Orthorhombic La3Pt3In2Ga from first principles

This crystal was modelled from LaPtIn (P-62m) by replacing 33.3% of the In by Ga in an ordered pattern.

How was it computed?
We optimised the atoms and lattice with plane-wave r2SCAN in VASP, keeping the symmetry. For comparison we relaxed it with PBEsol (VASP) and the machine-learned potential PET-MAD-S 1.6.

Computing times, on virtual CPUs of a shared Intel Xeon server
Method | k-points | One run
r2SCAN (VASP) | 5×5×8 | 3.3 min on 4 CPUs
PBEsol (VASP) | 5×5×8 | 3.8 min on 2 CPUs
TPSS (VASP) | 5×5×8 | 49 min on 2 CPUs
PET-MAD-S 1.6 | n/a | under 1 s on 1 CPU
One run is the wall time to compute the 9-atom cell from scratch, at fixed geometry with those k-points, plus any analysis of its bands, orbitals and charges, which differs between methods.

The density of states is a broadened average over interpolated bands, and can be 20% or more from the value at the Fermi level itself.

Where are the atoms?
The crystal is orthorhombic (Amm2). Its primitive cell in POSCAR format:
La3Pt3In2Ga
1.0
7.6718 -0.0432 0
-3.8733 6.6224 0
0 0 4.1376
Ga In La Pt
1 2 3 3
Direct
0.759 0.759 0
0.2424 0.005 0
0.005 0.2424 0
0.4295 0.4295 0.5
0.9976 0.5864 0.5
0.5864 0.9976 0.5
0.6698 0.3391 0
0.3391 0.6698 0
0.9713 0.9713 0.5

What does the calculation predict?
Formation energy (eV/atom): r2SCAN gives −1.117, PBEsol gives −0.993, PET-MAD-S 1.6 gives −1.109
Volume per atom (Å³): r2SCAN gives 23.28, PBEsol gives 22.49, PET-MAD-S 1.6 gives 23.23
Bulk modulus (GPa): PET-MAD-S 1.6 gives 83
Density of states within 0.4 eV of E_F (states/eV per atom): r2SCAN gives 0.62, PBEsol gives 0.64

It has no band gap in r2SCAN. r2SCAN in the program GPAW has no result, as it didn't converge within the allowed steps. PBEsol in the program GPAW has no result, as it didn't converge within the allowed steps.

What is known of its stability?
At 0 K, PET-MAD-S 1.6 finds no imaginary vibration in a supercell of 18 atoms.